Relaxed structures: La2NiO4

The amount of Sc in La2NiO4 was varied, by putting it in place of one La atom in cells of 28 and 14 atoms. In each cell the atoms and the lattice relaxed.

La2NiO4 (Cmce), spin-polarized, relaxed in HSE06:
{"group": "Cmce", "cell": {"a": 5.467, "b": 12.365, "c": 5.645}, "sites": [["La", "8f", 0, 0.1367, 0.5144], ["Ni", "4a", 0, 0, 0], ["O", "8e", 0.25, 0.0172, 0.25], ["O", "8f", 0, 0.1785, 0.938]]}

La2NiO4 (Cmce), spin-polarized, relaxed in HISS:
{"group": "Cmce", "cell": {"a": 5.45, "b": 12.392, "c": 5.613}, "sites": [["La", "8f", 0, 0.1366, 0.5135], ["Ni", "4a", 0, 0, 0], ["O", "8e", 0.25, 0.0155, 0.25], ["O", "8f", 0, 0.1781, 0.9424]]}

Sc substituting for La in La2NiO4 (Cmce), 12.5% Sc, spin-polarized, relaxed in r2SCAN (doubtful: the result may have an error that comes from the set-up or the analysis):
28
Lattice="2.7096 -6.379 -0.0624 5.4289 0.0603 5.4092 -5.4739 0.0311 5.4531" pbc="T T T"
O 1.518 -5.988 1.389
La -0.07 -1.772 2.419
O 2.782 -2.248 2.527
Ni 5.41 -6.335 2.687
La 2.694 -4.596 2.936
O -0.079 -4.088 3.023
O 1.066 -0.283 3.884
O -1.494 -0.127 4.242
O 3.879 -0.155 4.288
O -2.859 -4.163 5.016
Sc 5.889 -4.597 5.211
O 2.276 -3.897 5.198
Ni -2.716 -6.162 5.307
Ni 2.721 -6.284 5.357
La -0.024 -4.609 5.385
La 2.4 -1.625 5.447
La -2.692 -1.789 5.464
O 5.656 -2.585 5.558
O -0.187 -2.362 5.963
O 4.331 -5.736 6.29
O -3.955 -0.009 6.624
O 1.538 -6.174 6.891
O 2.808 -2.07 7.818
La 2.87 -4.497 7.913
Ni 5.412 -6.206 7.986
La -0.232 -1.815 8.313
O -0.146 -4.243 8.638
O 1.16 -0.1 9.225

Sc substituting for La in La2NiO4 (Cmce), 12.5% Sc, spin-polarized, relaxed in PBEsol (doubtful):
28
Lattice="2.6544 -6.2916 -0.0373 5.3436 0.0493 5.3747 -5.3695 0.0067 5.4001" pbc="T T T"
O 1.426 -6.031 1.34
O 2.734 -2.185 2.531
La -0.064 -1.761 2.46
Ni 2.669 0.008 2.717
La 2.657 -4.553 2.884
O -0.052 -4.076 2.947
O 1.132 -0.3 3.898
O -1.373 -0.183 4.134
O 3.91 -0.046 4.164
O -2.85 -4.116 5.078
O 2.222 -3.799 5.09
Sc 5.752 -4.511 5.2
Ni 2.716 -6.219 5.316
Ni -2.673 -6.144 5.317
La -0.017 -4.593 5.328
La -2.626 -1.767 5.446
La 2.508 -1.591 5.414
O 5.466 -2.496 5.516
O -0.299 -2.426 5.938
O 4.23 -5.682 6.294
O -3.938 0.015 6.642
O 1.498 -6.124 6.783
O 2.683 -2.098 7.824
Ni 5.308 -6.163 7.949
La 2.765 -4.497 7.943
La -0.151 -1.81 8.21
O -0.112 -4.186 8.572
O 1.217 -0.07 9.254

Sc substituting for La in La2NiO4 (Cmce), 25% Sc, spin-polarized, relaxed in r2SCAN (doubtful: the result may have an error that comes from the set-up or the analysis):
14
Lattice="5.573 0.0958 0.0135 0.0148 0.0453 5.426 -2.893 -6.2177 -0.059" pbc="T T T"
La 2.578 -1.625 0.022
O 0.073 -2.457 0.402
O -1.151 -5.63 0.936
O 1.496 -5.869 1.48
O 2.848 -2.047 2.422
Ni -0.128 -6.072 2.66
La 2.845 -4.397 2.703
La -0.245 -1.804 2.695
O -0.261 -4.063 3.339
O 1.137 -0.288 3.818
O 3.977 -0.078 4.314
O 2.356 -3.925 5.06
Ni 2.731 -5.911 5.35
Sc 0.313 -4.412 5.292

Sc substituting for La in La2NiO4 (Cmce), 25% Sc, spin-polarized, relaxed in PBEsol (doubtful):
14
Lattice="5.4828 0.0849 0.0124 0.0135 0.0498 5.3591 -2.8353 -6.1398 -0.0635" pbc="T T T"
La 2.576 -1.582 0.03
O 0.028 -2.405 0.359
O -1.158 -5.593 0.95
O 1.401 -5.816 1.384
O 2.798 -2.039 2.435
Ni -0.119 -6.027 2.614
La 2.778 -4.38 2.685
La -0.221 -1.779 2.657
O -0.215 -4.012 3.257
O 1.156 -0.27 3.806
O 3.976 -0.031 4.189
O 2.338 -3.864 5.056
Sc 0.308 -4.344 5.234
Ni 2.698 -5.859 5.289

Sc substituting for La in La2NiO4 (Cmce), 25% Sc, spin-polarized, relaxed in HSE06 (doubtful: the result may have an error that comes from the set-up or the analysis):
14
Lattice="5.6649 0.1124 0.0105 0.0122 0.0447 5.4283 -2.9599 -6.1749 -0.0571" pbc="T T T"
La 2.558 -1.615 0.011
O 0.152 -2.429 0.461
O -1.194 -5.584 0.933
O 1.495 -5.734 1.483
O 2.959 -2.014 2.369
Ni -0.143 -6.02 2.665
La 2.921 -4.345 2.7
La -0.295 -1.793 2.7
O -0.341 -4.022 3.396
O 1.14 -0.313 3.806
O 4.023 -0.101 4.332
O 2.354 -3.888 4.988
Ni 2.74 -5.871 5.349
Sc 0.33 -4.386 5.311

Sc substituting for La in La2NiO4 (Cmce), 25% Sc, spin-polarized, relaxed in HISS (doubtful: the result may have an error that comes from the set-up or the analysis):
14
Lattice="5.599 0.0936 0.0135 0.0148 0.0458 5.4336 -2.9048 -6.1668 -0.06" pbc="T T T"
La 2.574 -1.622 0.018
O 0.119 -2.435 0.443
O -1.17 -5.594 0.945
O 1.488 -5.772 1.467
O 2.9 -2.031 2.39
Ni -0.122 -6.02 2.664
La 2.874 -4.359 2.713
La -0.256 -1.792 2.701
O -0.298 -4.019 3.38
O 1.145 -0.301 3.827
O 3.996 -0.088 4.314
O 2.35 -3.889 5.014
Sc 0.33 -4.387 5.31
Ni 2.739 -5.874 5.356
